Relaxed structures: Hf2VS2Se4

Biaxial strain was applied to Hf2VS2Se4 in the (001) plane. Positive strain is tensile. Indices refer to the conventional cell of the ordered crystal (Cm). The atoms and the rest of the lattice relaxed, so that the only stress is the imposed one.

Hf2VS2Se4 (Cm), spin-polarized, relaxed in r2SCAN+D3(BJ) (VASP):
{"group": "Cm", "cell": {"a": 18.691, "b": 3.609, "c": 6.028, "beta": 90.28}, "sites": [["Hf", "2a", 0.169, 0.5, 0.9986], ["Hf", "2a", 0.4923, 0.5, 0.005], ["S", "2a", 0.3832, 0.5, 0.7734], ["S", "2a", 0.4413, 0, 0.2399], ["Se", "2a", 0.0539, 0.5, 0.7394], ["Se", "2a", 0.1118, 0, 0.2622], ["Se", "2a", 0.228, 0, 0.7376], ["Se", "2a", 0.2851, 0.5, 0.2491], ["V", "2a", 0.3353, 0, 0.9949]]}

Hf2VS2Se4 (Cm), -1% biaxial strain in the (001) plane, spin-polarized, relaxed in r2SCAN+D3(BJ) (VASP):
{"group": "Cm", "cell": {"a": 18.504, "b": 3.573, "c": 6.081, "beta": 90.27}, "sites": [["Hf", "2a", 0.0074, 0, 0.9941], ["Hf", "2a", 0.3308, 0, 0.0023], ["S", "2a", 0.0589, 0.5, 0.7591], ["S", "2a", 0.1169, 0, 0.2269], ["Se", "2a", 0.215, 0, 0.7504], ["Se", "2a", 0.2721, 0.5, 0.2636], ["Se", "2a", 0.3881, 0.5, 0.7375], ["Se", "2a", 0.4463, 0, 0.261], ["V", "2a", 0.1646, 0.5, 0.0052]]}

Hf2VS2Se4 (Cm), -1% biaxial strain in the (001) plane, spin-polarized, relaxed in rev-vdW-DF2 (VASP):
{"group": "Cm", "cell": {"a": 18.41, "b": 3.542, "c": 6.059, "beta": 90.56}, "sites": [["Hf", "2a", 0.1696, 0.5, 0.9978], ["Hf", "2a", 0.4927, 0.5, 0.0053], ["S", "2a", 0.382, 0.5, 0.7682], ["S", "2a", 0.4402, 0, 0.2455], ["Se", "2a", 0.0532, 0.5, 0.7323], ["Se", "2a", 0.1119, 0, 0.2685], ["Se", "2a", 0.2288, 0, 0.7306], ["Se", "2a", 0.2857, 0.5, 0.256], ["V", "2a", 0.3359, 0, 0.9958]]}

Hf2VS2Se4 (Cm), +1% biaxial strain in the (001) plane, spin-polarized, relaxed in r2SCAN+D3(BJ) (VASP):
{"group": "Cm", "cell": {"a": 18.878, "b": 3.645, "c": 5.993, "beta": 90.53}, "sites": [["Hf", "2a", 0.0083, 0, 0.9981], ["Hf", "2a", 0.3316, 0, 0.9974], ["S", "2a", 0.0585, 0.5, 0.7639], ["S", "2a", 0.117, 0, 0.2261], ["Se", "2a", 0.2139, 0, 0.7523], ["Se", "2a", 0.2717, 0.5, 0.259], ["Se", "2a", 0.388, 0.5, 0.7374], ["Se", "2a", 0.4453, 0, 0.2595], ["V", "2a", 0.1658, 0.5, 0.0063]]}

Hf2VS2Se4 (Cm), +1% biaxial strain in the (001) plane, spin-polarized, relaxed in rev-vdW-DF2 (VASP):
{"group": "Cm", "cell": {"a": 18.782, "b": 3.614, "c": 5.957, "beta": 90.52}, "sites": [["Hf", "2a", 0.0077, 0, 0.9953], ["Hf", "2a", 0.3306, 0, 0.0016], ["S", "2a", 0.0596, 0.5, 0.7555], ["S", "2a", 0.1181, 0, 0.2307], ["Se", "2a", 0.2143, 0, 0.7451], ["Se", "2a", 0.2711, 0.5, 0.2678], ["Se", "2a", 0.3883, 0.5, 0.7329], ["Se", "2a", 0.4466, 0, 0.2662], ["V", "2a", 0.1637, 0.5, 0.0048]]}

Hf2VS2Se4 (Cm), +2% biaxial strain in the (001) plane, spin-polarized, relaxed in r2SCAN+D3(BJ) (VASP):
{"group": "Cm", "cell": {"a": 19.065, "b": 3.681, "c": 5.957, "beta": 90.65}, "sites": [["Hf", "2a", 0.1684, 0.5, 0.0048], ["Hf", "2a", 0.4914, 0.5, 0.0005], ["S", "2a", 0.3829, 0.5, 0.7747], ["S", "2a", 0.4416, 0, 0.2337], ["Se", "2a", 0.0549, 0.5, 0.742], ["Se", "2a", 0.112, 0, 0.262], ["Se", "2a", 0.2284, 0, 0.743], ["Se", "2a", 0.2865, 0.5, 0.2465], ["V", "2a", 0.334, 0, 0.9927]]}

Hf2VS2Se4 (Cm), +2% biaxial strain in the (001) plane, spin-polarized, relaxed in rev-vdW-DF2 (VASP):
{"group": "Cm", "cell": {"a": 18.968, "b": 3.649, "c": 5.916, "beta": 90.53}, "sites": [["Hf", "2a", 0.1694, 0.5, 0.9989], ["Hf", "2a", 0.4922, 0.5, 0.0042], ["S", "2a", 0.3817, 0.5, 0.7709], ["S", "2a", 0.4405, 0, 0.2434], ["Se", "2a", 0.0534, 0.5, 0.7348], ["Se", "2a", 0.1115, 0, 0.2659], ["Se", "2a", 0.2289, 0, 0.7335], ["Se", "2a", 0.2857, 0.5, 0.2536], ["V", "2a", 0.3366, 0, 0.9949]]}

Hf2VS2Se4 (Cm), +2% biaxial strain in the (001) plane, other dimensions held, spin-polarized, relaxed in r2SCAN+D3(BJ) (VASP):
{"group": "Cm", "cell": {"a": 19.065, "b": 3.681, "c": 6.031, "beta": 90.29}, "sites": [["Hf", "2a", 0.1682, 0.5, 0.0049], ["Hf", "2a", 0.4915, 0.5, 0.0002], ["S", "2a", 0.3832, 0.5, 0.7775], ["S", "2a", 0.4413, 0, 0.2307], ["Se", "2a", 0.0556, 0.5, 0.7443], ["Se", "2a", 0.1117, 0, 0.2597], ["Se", "2a", 0.2288, 0, 0.7457], ["Se", "2a", 0.2861, 0.5, 0.2442], ["V", "2a", 0.3337, 0, 0.9929]]}

Hf2VS2Se4 (Cm), +2% biaxial strain in the (001) plane, other dimensions held, spin-polarized, relaxed in rev-vdW-DF2 (VASP):
{"group": "Cm", "cell": {"a": 18.968, "b": 3.649, "c": 6.005, "beta": 90.55}, "sites": [["Hf", "2a", 0.1694, 0.5, 0.9996], ["Hf", "2a", 0.4924, 0.5, 0.0037], ["S", "2a", 0.3817, 0.5, 0.7743], ["S", "2a", 0.4406, 0, 0.2392], ["Se", "2a", 0.0536, 0.5, 0.7376], ["Se", "2a", 0.1115, 0, 0.2635], ["Se", "2a", 0.2287, 0, 0.737], ["Se", "2a", 0.2858, 0.5, 0.2506], ["V", "2a", 0.3363, 0, 0.9943]]}
